ScAlP2 (P3m1)

This crystal was built from GaAlN2 (P3m1; itself made from AlN by substitution) by replacing N by P, then replacing Ga by In, then replacing In by Sc.

VASP relaxed the cell in PBE, with PBE PAW potentials (Al, P, Sc_sv), a 520 eV cutoff, Gaussian smearing of 0.02 eV. That geometry also served for the hybrid HSE03 (our DFT code) and all-electron LDA (FLEUR). A copy was also relaxed with the machine-learned potential PET-OMat-S.

Computing times, on virtual CPUs of a shared Intel Xeon (Granite Rapids) server
Method | k-points | One run
PBE (VASP) | 8×8×4 | not given
LDA (FLEUR) | 8×8×4 | 4.9 min on 2 CPUs
HSE03 (our DFT code) | 5×5×3 | not given
PET-OMat-S | n/a | under 1 s on 1 CPU
One run is the wall time to compute the 4-atom cell from scratch, at fixed geometry with those k-points, plus any analysis of its bands, orbitals and charges, which differs between methods.

The HSE03 k-mesh misses a band edge, which was reached by a step of 0.15 eV along the PBE bands. The formation energy's elemental references include orthorhombic P. In PBE, the conduction edge lies off the points of symmetry and was only roughly located, which at times puts the electron mass 10% or more off.

data_ScAlP2
_symmetry_space_group_name_H-M 'P3m1'
_symmetry_Int_Tables_number 156
_cell_length_a 4.032
_cell_length_b 4.032
_cell_length_c 6.685
_cell_angle_alpha 90
_cell_angle_beta 90
_cell_angle_gamma 120
loop_
_atom_site_label
_atom_site_fract_x
_atom_site_fract_y
_atom_site_fract_z
P1 0.3333 0.6667 0.8602
P2 0 0 0.3937
Al1 0.3333 0.6667 0.5038
Sc1 0 0 0.0022

Sc has 4 P at 2.51 to 2.62 Å; Al has 4 P at 2.38 to 2.44 Å.

Property | Method and value
Band gap (eV) | PBE gives 1.65, HSE03 gives 2.31, LDA gives 1.51
Formation energy (eV/atom) | PBE gives −0.741, PET-OMat-S gives −0.740
Volume per atom (Å³) | PBE gives 23.53, PET-OMat-S gives 23.51
Mean static permittivity | PBE gives 12.6
Bulk modulus (GPa) | PBE gives 69, PET-OMat-S gives 67
Harmonic-mean electron mass (m_e) | PBE gives 0.869
Harmonic-mean hole mass (m_e) | PBE gives 2.29
Long-wavelength refractive index | PBE gives 2.97

In PBE the gap is indirect; the valence edge is mainly P p; the conduction edge is mainly Sc d.

At 0 K, PBE finds no imaginary vibration at the zone centre.